Relaxed structures: LuScTaNbO8

Biaxial strain was applied to LuScTaNbO8 in the (010) plane. Positive strain is tensile. Indices refer to the conventional cell of the ordered crystal (P2). The atoms and the rest of the lattice relaxed, so that the only stress is the imposed one.

LuScTaNbO8 (P2), +1.5% biaxial strain in the (010) plane, relaxed in PBEsol (VASP):
{"group": "P2", "cell": {"a": 4.985, "b": 5.592, "c": 5.224, "beta": 92.52}, "sites": [["Lu", "1a", 0, 0.804, 0], ["Nb", "1c", 0.5, 0.3158, 0], ["O", "2e", 0.2361, 0.118, 0.8421], ["O", "2e", 0.2377, 0.8928, 0.3562], ["O", "2e", 0.2779, 0.397, 0.3019], ["O", "2e", 0.2953, 0.6, 0.8028], ["Sc", "1b", 0, 0.1864, 0.5], ["Ta", "1d", 0.5, 0.6783, 0.5]]}

LuScTaNbO8 (P2), +1.5% biaxial strain in the (010) plane, relaxed in PBE (CP2K):
{"group": "P2", "cell": {"a": 5.014, "b": 5.663, "c": 5.264, "beta": 92.41}, "sites": [["Lu", "1a", 0, 0.8026, 0], ["Nb", "1c", 0.5, 0.3164, 0], ["O", "2e", 0.2357, 0.12, 0.8429], ["O", "2e", 0.2401, 0.8888, 0.3568], ["O", "2e", 0.2781, 0.3968, 0.3035], ["O", "2e", 0.2973, 0.6023, 0.8013], ["Sc", "1b", 0, 0.1861, 0.5], ["Ta", "1d", 0.5, 0.6789, 0.5]]}

LuScTaNbO8 (P2), +3% biaxial strain in the (010) plane, relaxed in PBEsol (VASP):
{"group": "P2", "cell": {"a": 5.059, "b": 5.519, "c": 5.301, "beta": 92.52}, "sites": [["Lu", "1a", 0, 0.804, 0], ["Nb", "1c", 0.5, 0.3168, 0], ["O", "2e", 0.2353, 0.1198, 0.8434], ["O", "2e", 0.2359, 0.8908, 0.3574], ["O", "2e", 0.2812, 0.3946, 0.3018], ["O", "2e", 0.299, 0.6036, 0.8028], ["Sc", "1b", 0, 0.1842, 0.5], ["Ta", "1d", 0.5, 0.6773, 0.5]]}

LuScTaNbO8 (P2), +3% biaxial strain in the (010) plane, relaxed in PBE (CP2K):
{"group": "P2", "cell": {"a": 5.088, "b": 5.589, "c": 5.342, "beta": 92.41}, "sites": [["Lu", "1a", 0, 0.803, 0], ["Nb", "1c", 0.5, 0.3174, 0], ["O", "2e", 0.2349, 0.1215, 0.8444], ["O", "2e", 0.2384, 0.8874, 0.3586], ["O", "2e", 0.2812, 0.3946, 0.3034], ["O", "2e", 0.3005, 0.6054, 0.801], ["Sc", "1b", 0, 0.1839, 0.5], ["Ta", "1d", 0.5, 0.6777, 0.5]]}

LuScTaNbO8 (P2), +4.5% biaxial strain in the (010) plane, relaxed in PBEsol (VASP):
{"group": "P2", "cell": {"a": 5.132, "b": 5.454, "c": 5.378, "beta": 92.52}, "sites": [["Lu", "1a", 0, 0.8053, 0], ["Nb", "1c", 0.5, 0.3189, 0], ["O", "2e", 0.2338, 0.8881, 0.3595], ["O", "2e", 0.2343, 0.1224, 0.8456], ["O", "2e", 0.2853, 0.3916, 0.3025], ["O", "2e", 0.3028, 0.6079, 0.8034], ["Sc", "1b", 0, 0.1807, 0.5], ["Ta", "1d", 0.5, 0.6751, 0.5]]}

LuScTaNbO8 (P2), +4.5% biaxial strain in the (010) plane, relaxed in PBE (CP2K):
{"group": "P2", "cell": {"a": 5.162, "b": 5.521, "c": 5.42, "beta": 92.41}, "sites": [["Lu", "1a", 0, 0.8049, 0], ["Nb", "1c", 0.5, 0.3193, 0], ["O", "2e", 0.234, 0.1236, 0.8467], ["O", "2e", 0.2366, 0.8853, 0.3607], ["O", "2e", 0.2852, 0.3919, 0.3039], ["O", "2e", 0.3037, 0.6092, 0.8012], ["Sc", "1b", 0, 0.1803, 0.5], ["Ta", "1d", 0.5, 0.6756, 0.5]]}

LuScTaNbO8 (P2), +4.5% biaxial strain in the (010) plane, other dimensions held, relaxed in PBEsol (VASP):
{"group": "P2", "cell": {"a": 5.132, "b": 5.675, "c": 5.378, "beta": 92.52}, "sites": [["Lu", "1a", 0, 0.8134, 0], ["Nb", "1c", 0.5, 0.3244, 0], ["O", "2e", 0.2343, 0.1298, 0.8477], ["O", "2e", 0.2345, 0.8805, 0.3621], ["O", "2e", 0.2898, 0.3883, 0.308], ["O", "2e", 0.3041, 0.6104, 0.808], ["Sc", "1b", 0, 0.1741, 0.5], ["Ta", "1d", 0.5, 0.67, 0.5]]}

LuScTaNbO8 (P2), +4.5% biaxial strain in the (010) plane, other dimensions held, relaxed in PBE (CP2K):
{"group": "P2", "cell": {"a": 5.162, "b": 5.746, "c": 5.42, "beta": 92.41}, "sites": [["Lu", "1a", 0, 0.8105, 0], ["Nb", "1c", 0.5, 0.3235, 0], ["O", "2e", 0.2346, 0.1303, 0.8478], ["O", "2e", 0.2379, 0.8781, 0.3618], ["O", "2e", 0.2887, 0.3889, 0.3083], ["O", "2e", 0.3046, 0.6108, 0.8046], ["Sc", "1b", 0, 0.1774, 0.5], ["Ta", "1d", 0.5, 0.6724, 0.5]]}
